Relaxed structures: Hf3Zr3CN5

One point defect at a time was put into Hf3Zr3CN5: C-on-N antisite (site 5 of 5); Hf vacancy (site 1 of 3). The perfect cell has 36 atoms. Its lattice was held, and the atoms relaxed.

A neutral C-on-N antisite (site 5 of 5) in Hf3Zr3CN5 (Cm), 36-atom cell, relaxed in PBE (VASP):
36
Lattice="-6.1337 -4.7828 -0.0066 6.1337 -4.7828 0.0066 -2.4333 0 7.4031" pbc="T T T"
C -0.004 -9.553 0.019
C -0.004 -6.377 0.018
C -0.004 -3.201 0.019
Hf 2.035 -6.377 1.036
Hf -4.099 -4.783 1.032
Hf 2.034 -3.188 1.039
N -2.475 -6.377 1.208
N 3.647 -4.776 1.206
N -2.486 -3.195 1.199
Hf -0.788 -7.968 1.426
Hf -0.788 -4.786 1.426
Hf -0.802 -1.594 1.428
N 1.221 -7.962 2.443
N -4.886 -6.377 2.44
N 1.221 -4.792 2.443
Zr -2.86 -6.377 3.487
Zr 3.288 -4.777 3.484
Zr -2.845 -3.194 3.477
N -1.218 -7.956 3.681
N -1.218 -4.798 3.681
C -1.217 -1.594 3.688
Zr 0.423 -6.377 3.912
Zr -5.723 -4.777 3.914
Zr 0.41 -3.195 3.92
N -3.669 -7.962 4.947
N 2.439 -6.377 4.949
N -3.669 -4.792 4.947
Zr -1.641 -7.969 5.981
Zr -1.641 -4.785 5.981
Zr -1.63 -1.594 5.979
N 0.061 -6.377 6.207
N -6.063 -4.777 6.207
N 0.071 -3.194 6.214
Hf -4.467 -6.377 6.37
Hf 1.667 -4.783 6.374
Hf -4.467 -3.188 6.368

A neutral Hf vacancy (site 1 of 3) in Hf3Zr3CN5 (Cm), 36-atom cell, relaxed in PBE (VASP):
35
Lattice="-6.1337 -4.7828 -0.0066 6.1337 -4.7828 0.0066 -2.4333 0 7.4031" pbc="T T T"
C -6.11 -4.761 0.013
C 0.024 -3.211 0.02
Hf -4.071 -4.741 1.063
Hf 2.062 -3.231 1.07
N -2.492 -6.377 1.201
N 3.731 -4.69 1.233
N -2.403 -3.281 1.226
Hf -0.747 -7.949 1.429
Hf -0.747 -4.805 1.429
Hf -0.828 -1.594 1.418
N 1.215 -4.673 2.541
N -4.919 -3.298 2.534
N 1.213 -1.594 2.469
Zr 3.258 -4.768 3.43
Zr -2.876 -3.203 3.423
Zr -2.855 -6.377 3.484
N -1.253 -1.594 3.649
N -1.223 -7.974 3.686
N -1.223 -4.78 3.686
Zr 0.43 -6.377 3.856
Zr -5.736 -4.8 3.925
Zr 0.397 -3.172 3.931
N 2.472 -6.377 4.893
N -3.688 -4.784 4.942
N 2.446 -3.188 4.949
Zr -1.628 -7.926 5.991
Zr -1.628 -4.828 5.991
Zr -1.659 -1.594 5.979
N 0.08 -6.377 6.062
N -6.074 -4.758 6.222
N 0.059 -3.213 6.229
Hf -4.49 -6.377 6.359
Hf 1.636 -4.805 6.405
Hf -4.498 -3.166 6.398
C -2.493 -6.377 7.378
